Relaxed structures from a DFT study of Pd on Ge's site in GeTe (R3m)

They can include metastable forms and reference structures, such as a clean host or a free molecule. Learned potentials proposed many of the starting structures, and made any amorphous part.

A periodic cell (Ge24PdTe25, charge +1, net moment 1 μB), relaxed in HSE06:
50
Lattice="0 0 -10.8076 10.4285 6.0209 -3.6025 0 -12.0418 -3.6025" pbc="T T T"
Ge 8.333 -4.838 -14.481
Ge 10.367 -1.255 -14.479
Te 0.022 -9.728 -13.059
Te 2.114 -6.023 -12.973
Te 6.274 -6.003 -12.956
Te 8.349 -2.41 -12.956
Te 6.296 1.226 -12.984
Te 8.479 4.891 -13.047
Te 4.21 -2.402 -12.936
Ge 4.146 -7.289 -10.851
Ge 8.328 -0.003 -10.878
Ge 10.403 3.615 -10.877
Ge 2.066 -3.628 -10.831
Ge 6.254 -3.624 -10.802
Ge 10.384 -3.614 -10.847
Ge 4.156 -0.046 -10.843
Ge 6.297 3.634 -10.827
Te 0.019 -4.848 -9.376
Te 2.028 -1.151 -9.446
Te 6.278 -1.183 -9.369
Te 4.221 2.438 -9.352
Te 8.367 2.416 -9.35
Te 2.109 -8.444 -9.336
Te 8.435 -4.858 -9.295
Te 4.21 -4.804 -9.34
Ge 6.255 -6.012 -7.259
Ge 4.097 -2.443 -7.281
Ge 8.317 4.8 -7.271
Ge 2.07 -6.028 -7.241
Ge 8.324 -2.432 -7.231
Ge 2.067 1.194 -7.245
Ge 6.193 1.21 -7.247
Ge 10.42 1.199 -7.199
Te 4.211 -7.204 -5.78
Te 2.088 -3.602 -5.756
Te 6.245 -3.585 -5.773
Te 0.017 0.008 -5.757
Te 0.026 -7.189 -5.731
Te 4.169 0.024 -5.737
Te 8.379 0.019 -5.738
Te 6.26 3.613 -5.741
Pd 10.425 6.013 -3.802
Ge 4.158 -4.831 -3.675
Ge 4.132 2.382 -3.659
Ge 8.348 2.394 -3.661
Ge 2.042 -8.431 -3.641
Ge 2.064 -1.244 -3.643
Ge 6.239 -1.216 -3.641
Te 0.01 -2.298 -2.08
Te 1.98 1.141 -2.106

A periodic cell (Ge24PdTe25, net moment 2 μB), relaxed in HSE06:
50
Lattice="0 0 -10.8076 10.4285 6.0209 -3.6025 0 -12.0418 -3.6025" pbc="T T T"
Ge 8.331 -4.853 -14.476
Ge 10.388 -1.236 -14.484
Te 0.028 -9.719 -13.057
Te 2.115 -6.028 -12.967
Te 6.277 -6.014 -12.957
Te 8.357 -2.414 -12.966
Te 6.278 1.209 -12.966
Te 8.418 4.855 -13.011
Te 4.209 -2.409 -12.938
Ge 4.163 -7.272 -10.853
Ge 8.33 -0.001 -10.865
Ge 6.284 3.623 -10.855
Ge 10.393 3.614 -10.873
Ge 2.075 -3.61 -10.834
Ge 6.266 -3.626 -10.801
Ge 10.409 -3.612 -10.849
Ge 4.154 -0.03 -10.848
Te 2.026 -1.143 -9.455
Te 0.019 -4.837 -9.372
Te 6.272 -1.181 -9.363
Te 4.205 2.427 -9.358
Te 8.362 2.418 -9.353
Te 2.106 -8.435 -9.348
Te 8.449 -4.853 -9.291
Te 4.202 -4.807 -9.343
Ge 4.126 -2.437 -7.28
Ge 2.078 1.197 -7.254
Ge 8.337 4.81 -7.259
Ge 2.065 -6.019 -7.24
Ge 6.242 -6.041 -7.231
Ge 8.345 -2.429 -7.232
Ge 6.217 1.217 -7.25
Ge 10.425 1.213 -7.2
Te 4.189 -7.216 -5.761
Te 2.089 -3.6 -5.763
Te 6.253 -3.591 -5.769
Te 0.017 0.004 -5.759
Te 0.021 -7.195 -5.735
Te 4.18 0.016 -5.75
Te 8.372 0.014 -5.741
Te 6.276 3.622 -5.744
Pd 10.403 6.005 -3.758
Ge 4.164 -4.831 -3.662
Ge 4.133 2.381 -3.657
Ge 2.053 -8.437 -3.645
Ge 2.081 -1.227 -3.647
Ge 6.249 -1.227 -3.64
Ge 8.321 2.397 -3.631
Te 0.025 -2.299 -2.084
Te 2.026 1.164 -2.133

A periodic cell (Ge24PdTe25, charge -1, net moment 1 μB), relaxed in HSE06:
50
Lattice="0 0 -10.8076 10.4285 6.0209 -3.6025 0 -12.0418 -3.6025" pbc="T T T"
Ge 8.307 -4.848 -14.523
Ge 10.388 -1.286 -14.536
Te 0.037 -9.627 -12.972
Te 2.115 -5.996 -12.958
Te 6.269 -6.005 -12.967
Te 4.196 -2.394 -12.951
Te 8.355 -2.424 -12.989
Te 6.275 1.212 -12.961
Te 8.479 4.89 -13.047
Ge 4.151 -7.278 -10.854
Ge 10.399 -3.632 -10.852
Ge 8.342 -0.012 -10.873
Ge 6.272 3.616 -10.861
Ge 10.384 3.591 -10.92
Ge 6.296 -3.654 -10.812
Ge 2.083 -3.603 -10.811
Ge 4.166 -0.059 -10.826
Te 0.027 -4.82 -9.357
Te 2.112 -1.181 -9.37
Te 6.301 -1.197 -9.357
Te 4.206 2.428 -9.357
Te 8.367 2.407 -9.362
Te 2.097 -8.433 -9.347
Te 4.209 -4.823 -9.342
Te 8.412 -4.846 -9.31
Ge 2.065 -6.031 -7.262
Ge 4.086 -2.411 -7.336
Ge 2.054 1.185 -7.263
Ge 6.205 1.209 -7.251
Ge 8.335 4.81 -7.254
Ge 6.259 -6.036 -7.223
Ge 8.355 -2.426 -7.21
Ge 10.417 1.254 -7.21
Te 4.191 -7.22 -5.756
Te 2.081 -3.595 -5.787
Te 6.273 -3.591 -5.752
Te 0.005 -0.003 -5.779
Te 0.026 -7.214 -5.748
Te 4.175 0.005 -5.748
Te 8.364 0.026 -5.739
Te 6.267 3.618 -5.732
Ge 4.161 -4.815 -3.669
Ge 6.237 -1.221 -3.661
Ge 2.032 -8.412 -3.623
Ge 2.058 -1.225 -3.649
Ge 4.121 2.373 -3.629
Ge 8.331 2.41 -3.624
Te 0.012 -2.334 -2.102
Te 1.976 1.135 -2.065
Pd 0.041 0.021 -0.117

A periodic cell (Ge24PdTe25, charge -2), relaxed in HSE06:
50
Lattice="0 0 -10.8076 10.4285 6.0209 -3.6025 0 -12.0418 -3.6025" pbc="T T T"
Ge 10.409 -1.3 -14.57
Ge 8.309 -4.854 -14.539
Pd 0.083 -11.989 -14.427
Te 2.119 -5.99 -12.952
Te 6.275 -6.006 -12.972
Te 4.192 -2.404 -12.958
Te 8.36 -2.431 -13.006
Te 8.42 4.855 -13.034
Te 0.033 -9.631 -12.948
Te 6.239 1.194 -12.947
Ge 4.165 -7.266 -10.864
Ge 10.407 -3.638 -10.857
Ge 8.349 -0.004 -10.87
Ge 6.304 3.634 -10.923
Ge 10.379 3.595 -10.937
Ge 6.332 -3.666 -10.811
Ge 2.082 -3.594 -10.799
Ge 4.156 -0.055 -10.81
Te 2.102 -8.422 -9.368
Te 0.018 -4.819 -9.355
Te 4.197 2.422 -9.38
Te 8.37 2.412 -9.366
Te 4.216 -4.835 -9.349
Te 8.439 -4.84 -9.288
Te 2.102 -1.18 -9.347
Te 6.308 -1.199 -9.35
Ge 4.083 -2.387 -7.369
Ge 2.044 -6.016 -7.275
Ge 2.067 1.194 -7.286
Ge 6.222 1.214 -7.26
Ge 6.237 -6.082 -7.19
Ge 8.361 -2.429 -7.197
Ge 10.425 1.29 -7.21
Ge 8.354 4.821 -7.238
Te 0.017 -7.214 -5.755
Te 2.076 -3.586 -5.803
Te 6.268 -3.599 -5.752
Te 0.015 0.001 -5.797
Te 4.185 0.003 -5.77
Te 4.156 -7.244 -5.744
Te 8.357 0.036 -5.747
Te 6.285 3.629 -5.736
Ge 4.17 -4.812 -3.667
Ge 2.058 -1.217 -3.655
Ge 6.241 -1.246 -3.675
Ge 2.03 -8.423 -3.607
Ge 4.07 2.343 -3.616
Ge 8.281 2.415 -3.591
Te 0.032 -2.318 -2.085
Te 1.969 1.129 -2.064

A periodic cell (Ge24PdTe25), relaxed in HSE06:
50
Lattice="0 0 -10.8076 10.4285 6.0209 -3.6025 0 -12.0418 -3.6025" pbc="T T T"
Ge 8.318 -4.827 -14.52
Ge 10.373 -1.295 -14.515
Te 8.549 4.928 -13.076
Te 0.029 -9.639 -12.981
Te 2.109 -5.999 -12.968
Te 6.27 -5.998 -12.971
Te 8.348 -2.425 -12.974
Te 6.292 1.222 -12.976
Te 4.204 -2.391 -12.946
Ge 4.138 -7.286 -10.85
Ge 8.342 -0.011 -10.882
Ge 10.408 3.591 -10.916
Ge 6.286 -3.651 -10.805
Ge 2.079 -3.618 -10.812
Ge 10.382 -3.629 -10.842
Ge 4.167 -0.066 -10.825
Ge 6.285 3.625 -10.834
Te 0.029 -4.831 -9.363
Te 2.097 -1.183 -9.379
Te 6.297 -1.202 -9.367
Te 4.218 2.436 -9.353
Te 8.373 2.404 -9.365
Te 2.1 -8.443 -9.33
Te 8.406 -4.864 -9.308
Te 4.213 -4.816 -9.338
Ge 2.072 -6.038 -7.261
Ge 4.068 -2.419 -7.315
Ge 2.05 1.183 -7.256
Ge 8.32 4.802 -7.267
Ge 6.27 -6.007 -7.25
Ge 8.341 -2.423 -7.213
Ge 6.191 1.203 -7.247
Ge 10.416 1.246 -7.202
Te 4.207 -7.211 -5.771
Te 2.078 -3.601 -5.771
Te 6.265 -3.584 -5.758
Te 0.005 -0.003 -5.776
Te 0.033 -7.209 -5.744
Te 4.168 0.011 -5.731
Te 8.373 0.025 -5.735
Te 6.252 3.608 -5.732
Te 10.423 3.693 -5.7
Ge 4.16 -4.817 -3.678
Ge 6.235 -1.211 -3.66
Ge 8.36 2.403 -3.651
Ge 2.027 -8.409 -3.625
Ge 2.052 -1.241 -3.641
Ge 4.135 2.381 -3.63
Te 1.943 1.115 -2.035
Pd 0.044 0.026 -0.166

A periodic cell (Ge24PdTe25, charge +2), relaxed in DD-RSH-CAM:
50
Lattice="0 0 -10.8076 10.4285 6.0209 -3.6025 0 -12.0418 -3.6025" pbc="T T T"
Ge 8.356 -4.836 -14.461
Ge 10.362 -1.211 -14.467
Te 0.002 -9.818 -13.134
Te 2.12 -6.056 -12.964
Te 6.307 1.23 -12.967
Te 8.405 4.848 -12.974
Te 6.293 -6.002 -12.923
Te 4.232 -2.416 -12.896
Te 8.368 -2.393 -12.915
Ge 4.17 -7.287 -10.869
Ge 2.034 -3.642 -10.863
Ge 10.381 -3.629 -10.858
Ge 4.131 -0.014 -10.867
Ge 8.308 0.003 -10.89
Ge 10.411 3.633 -10.863
Ge 6.199 -3.582 -10.842
Ge 6.309 3.642 -10.825
Te 1.939 -1.121 -9.517
Te 0.012 -4.847 -9.355
Te 6.254 -1.158 -9.357
Te 2.137 -8.437 -9.329
Te 4.216 -4.793 -9.33
Te 4.217 2.434 -9.325
Te 8.374 2.432 -9.321
Te 8.486 -4.881 -9.245
Ge 6.239 -6.015 -7.277
Ge 4.124 -2.471 -7.27
Ge 8.293 -2.446 -7.261
Ge 10.426 1.115 -7.256
Ge 6.205 1.228 -7.266
Ge 8.303 4.792 -7.311
Ge 2.064 -6.008 -7.224
Ge 2.091 1.205 -7.246
Te 4.219 -7.2 -5.768
Te 6.236 -3.588 -5.756
Te 0.026 -7.17 -5.689
Te 2.107 -3.597 -5.717
Te 0.039 0.021 -5.715
Te 4.19 0.042 -5.732
Te 8.393 0.013 -5.734
Te 6.289 3.63 -5.732
Pd 10.365 5.982 -3.849
Ge 2.053 -8.463 -3.669
Ge 4.149 -4.844 -3.687
Ge 4.124 2.38 -3.726
Ge 8.34 2.389 -3.674
Ge 2.058 -1.25 -3.644
Ge 6.259 -1.228 -3.625
Te 2.046 1.175 -2.178
Te 0.021 -2.24 -2.021

A periodic cell (Ge24PdTe25, charge +1, net moment 1 μB), relaxed in DD-RSH-CAM:
50
Lattice="0 0 -10.8076 10.4285 6.0209 -3.6025 0 -12.0418 -3.6025" pbc="T T T"
Ge 8.334 -4.841 -14.498
Ge 10.367 -1.25 -14.494
Te 0.024 -9.72 -13.04
Te 2.115 -6.022 -12.958
Te 6.294 1.227 -12.968
Te 8.458 4.878 -13.012
Te 6.274 -6.004 -12.94
Te 4.207 -2.4 -12.922
Te 8.352 -2.411 -12.944
Ge 4.148 -7.29 -10.867
Ge 10.386 -3.616 -10.863
Ge 4.155 -0.045 -10.857
Ge 8.33 -0.004 -10.894
Ge 10.401 3.617 -10.893
Ge 2.065 -3.627 -10.844
Ge 6.253 -3.621 -10.821
Ge 6.293 3.632 -10.838
Te 0.02 -4.843 -9.359
Te 2.034 -1.153 -9.428
Te 6.279 -1.181 -9.354
Te 2.11 -8.444 -9.326
Te 4.215 -4.808 -9.327
Te 8.429 -4.85 -9.287
Te 4.216 2.435 -9.332
Te 8.365 2.416 -9.335
Ge 2.067 -6.03 -7.253
Ge 6.255 -6.015 -7.269
Ge 4.099 -2.445 -7.296
Ge 2.062 1.191 -7.26
Ge 6.194 1.212 -7.263
Ge 8.321 4.801 -7.285
Ge 8.325 -2.432 -7.243
Ge 10.422 1.197 -7.219
Te 4.211 -7.207 -5.764
Te 6.249 -3.587 -5.756
Te 0.026 -7.195 -5.718
Te 2.088 -3.6 -5.744
Te 0.017 0.009 -5.742
Te 4.17 0.025 -5.727
Te 8.378 0.025 -5.725
Te 6.267 3.617 -5.73
Pd 10.419 6.01 -3.802
Ge 2.041 -8.431 -3.655
Ge 4.157 -4.829 -3.69
Ge 2.063 -1.241 -3.659
Ge 6.237 -1.217 -3.652
Ge 4.131 2.381 -3.684
Ge 8.347 2.396 -3.672
Te 0.015 -2.31 -2.074
Te 1.995 1.149 -2.105

A periodic cell (Ge24PdTe25, net moment 2 μB), relaxed in DD-RSH-CAM:
50
Lattice="0 0 -10.8076 10.4285 6.0209 -3.6025 0 -12.0418 -3.6025" pbc="T T T"
Ge 8.33 -4.853 -14.489
Ge 10.387 -1.235 -14.499
Te 0.028 -9.715 -13.04
Te 2.116 -6.027 -12.953
Te 8.359 -2.416 -12.952
Te 6.277 1.21 -12.952
Te 8.414 4.853 -12.986
Te 6.275 -6.015 -12.942
Te 4.207 -2.407 -12.924
Ge 4.164 -7.273 -10.868
Ge 10.409 -3.613 -10.863
Ge 4.154 -0.031 -10.861
Ge 8.33 -0.002 -10.881
Ge 6.284 3.624 -10.867
Ge 10.392 3.613 -10.887
Ge 2.073 -3.611 -10.847
Ge 6.264 -3.623 -10.82
Te 0.02 -4.837 -9.356
Te 2.03 -1.145 -9.438
Te 2.105 -8.434 -9.333
Te 4.205 -4.809 -9.329
Te 8.44 -4.847 -9.282
Te 6.273 -1.18 -9.349
Te 4.204 2.426 -9.341
Te 8.361 2.417 -9.338
Ge 2.065 -6.019 -7.253
Ge 4.127 -2.438 -7.295
Ge 2.077 1.197 -7.267
Ge 6.216 1.218 -7.265
Ge 8.338 4.81 -7.275
Ge 6.242 -6.04 -7.243
Ge 8.344 -2.43 -7.246
Ge 10.427 1.209 -7.218
Te 6.255 -3.59 -5.753
Te 0.021 -7.197 -5.721
Te 4.189 -7.217 -5.747
Te 2.088 -3.598 -5.749
Te 0.017 0.004 -5.745
Te 4.18 0.015 -5.735
Te 8.371 0.017 -5.727
Te 6.278 3.623 -5.731
Pd 10.404 6.005 -3.769
Ge 2.053 -8.436 -3.658
Ge 4.163 -4.831 -3.678
Ge 2.08 -1.226 -3.66
Ge 6.248 -1.228 -3.652
Ge 4.134 2.381 -3.679
Ge 8.322 2.397 -3.644
Te 0.025 -2.311 -2.075
Te 2.033 1.169 -2.123

A periodic cell (Ge24PdTe25, charge -1, net moment 1 μB), relaxed in DD-RSH-CAM:
50
Lattice="0 0 -10.8076 10.4285 6.0209 -3.6025 0 -12.0418 -3.6025" pbc="T T T"
Ge 10.388 -1.282 -14.55
Ge 8.305 -4.848 -14.534
Te 0.038 -9.629 -12.958
Te 6.268 -6.007 -12.95
Te 8.357 -2.424 -12.972
Te 8.476 4.888 -13.024
Te 2.116 -5.998 -12.944
Te 4.196 -2.394 -12.937
Te 6.275 1.214 -12.947
Ge 4.152 -7.279 -10.869
Ge 10.4 -3.631 -10.865
Ge 8.342 -0.012 -10.889
Ge 6.272 3.616 -10.874
Ge 10.384 3.59 -10.931
Ge 2.08 -3.605 -10.828
Ge 6.292 -3.65 -10.829
Ge 4.167 -0.056 -10.842
Te 2.111 -1.178 -9.356
Te 2.095 -8.431 -9.331
Te 0.027 -4.822 -9.341
Te 4.209 -4.824 -9.327
Te 8.403 -4.839 -9.301
Te 6.3 -1.195 -9.342
Te 4.205 2.427 -9.342
Te 8.365 2.406 -9.346
Ge 2.065 -6.03 -7.273
Ge 4.088 -2.412 -7.349
Ge 2.056 1.186 -7.273
Ge 6.204 1.21 -7.266
Ge 8.335 4.81 -7.268
Ge 6.257 -6.036 -7.237
Ge 8.352 -2.427 -7.227
Ge 10.419 1.249 -7.227
Te 2.082 -3.593 -5.77
Te 0.006 -0.002 -5.763
Te 0.026 -7.214 -5.734
Te 4.191 -7.222 -5.742
Te 6.272 -3.59 -5.737
Te 4.177 0.003 -5.732
Te 8.362 0.027 -5.725
Te 6.27 3.619 -5.717
Ge 4.16 -4.816 -3.685
Ge 2.059 -1.225 -3.662
Ge 6.239 -1.221 -3.673
Ge 4.125 2.375 -3.653
Ge 2.035 -8.413 -3.639
Ge 8.331 2.409 -3.638
Te 0.014 -2.346 -2.093
Te 1.988 1.142 -2.056
Pd 0.035 0.018 -0.139

A periodic cell (Ge24PdTe25, charge -2), relaxed in DD-RSH-CAM:
50
Lattice="0 0 -10.8076 10.4285 6.0209 -3.6025 0 -12.0418 -3.6025" pbc="T T T"
Ge 10.408 -1.3 -14.585
Ge 8.306 -4.852 -14.547
Te 6.274 -6.007 -12.953
Te 8.363 -2.43 -12.987
Te 8.425 4.859 -13.017
Te 0.033 -9.642 -12.938
Te 2.119 -5.992 -12.937
Te 4.193 -2.404 -12.942
Te 6.239 1.195 -12.933
Ge 4.165 -7.268 -10.879
Ge 10.408 -3.636 -10.869
Ge 8.349 -0.004 -10.884
Ge 6.309 3.637 -10.938
Ge 10.379 3.592 -10.946
Ge 6.332 -3.665 -10.825
Ge 2.079 -3.596 -10.816
Ge 4.156 -0.053 -10.827
Te 2.099 -8.419 -9.351
Te 4.198 2.423 -9.368
Te 0.018 -4.823 -9.341
Te 4.216 -4.836 -9.335
Te 8.434 -4.836 -9.277
Te 2.093 -1.175 -9.338
Te 6.307 -1.198 -9.335
Te 8.368 2.411 -9.347
Ge 4.083 -2.388 -7.384
Ge 2.046 -6.015 -7.287
Ge 2.071 1.196 -7.294
Ge 6.22 1.215 -7.275
Ge 8.353 4.821 -7.251
Ge 6.234 -6.079 -7.206
Ge 8.358 -2.43 -7.214
Ge 10.426 1.289 -7.224
Te 2.079 -3.585 -5.785
Te 0.016 0.002 -5.781
Te 4.187 -0.001 -5.753
Te 0.017 -7.212 -5.74
Te 4.157 -7.245 -5.73
Te 6.265 -3.597 -5.738
Te 8.355 0.037 -5.733
Te 6.286 3.629 -5.721
Ge 4.171 -4.813 -3.682
Ge 2.06 -1.217 -3.666
Ge 6.243 -1.245 -3.687
Pd 0.08 -11.991 -3.649
Ge 2.032 -8.424 -3.624
Ge 4.072 2.344 -3.637
Ge 8.282 2.411 -3.606
Te 0.033 -2.325 -2.074
Te 1.978 1.134 -2.053

A periodic cell (Ge24PdTe25), relaxed in DD-RSH-CAM:
50
Lattice="0 0 -10.8076 10.4285 6.0209 -3.6025 0 -12.0418 -3.6025" pbc="T T T"
Ge 8.318 -4.828 -14.535
Ge 10.372 -1.296 -14.532
Te 0.031 -9.642 -12.966
Te 2.11 -6 -12.954
Te 6.27 -5.999 -12.954
Te 8.351 -2.426 -12.958
Te 6.29 1.223 -12.961
Te 8.538 4.922 -13.049
Te 4.204 -2.39 -12.932
Ge 4.14 -7.287 -10.864
Ge 10.384 -3.628 -10.856
Ge 8.342 -0.01 -10.898
Ge 10.407 3.591 -10.931
Ge 2.076 -3.618 -10.826
Ge 6.289 -3.649 -10.821
Ge 4.165 -0.064 -10.842
Ge 6.286 3.626 -10.847
Te 2.095 -1.18 -9.364
Te 6.296 -1.201 -9.352
Te 2.1 -8.442 -9.317
Te 8.403 -4.856 -9.296
Te 0.028 -4.833 -9.348
Te 4.219 -4.817 -9.325
Te 4.216 2.435 -9.336
Te 8.372 2.404 -9.348
Ge 2.071 -6.038 -7.272
Ge 6.27 -6.009 -7.263
Ge 4.067 -2.419 -7.332
Ge 2.049 1.182 -7.268
Ge 6.191 1.204 -7.262
Ge 8.323 4.803 -7.28
Ge 8.34 -2.425 -7.226
Ge 10.419 1.247 -7.218
Te 4.207 -7.213 -5.757
Te 2.078 -3.599 -5.755
Te 0.005 -0.003 -5.762
Te 0.034 -7.209 -5.729
Te 6.264 -3.584 -5.743
Te 4.17 0.011 -5.718
Te 8.374 0.031 -5.722
Te 6.257 3.611 -5.719
Ge 4.161 -4.816 -3.694
Ge 2.053 -1.24 -3.655
Ge 6.235 -1.212 -3.671
Ge 4.131 2.379 -3.654
Ge 8.359 2.405 -3.664
Ge 2.028 -8.411 -3.641
Te -0.001 -2.335 -2.086
Te 1.952 1.12 -2.029
Pd 0.032 0.019 -0.175
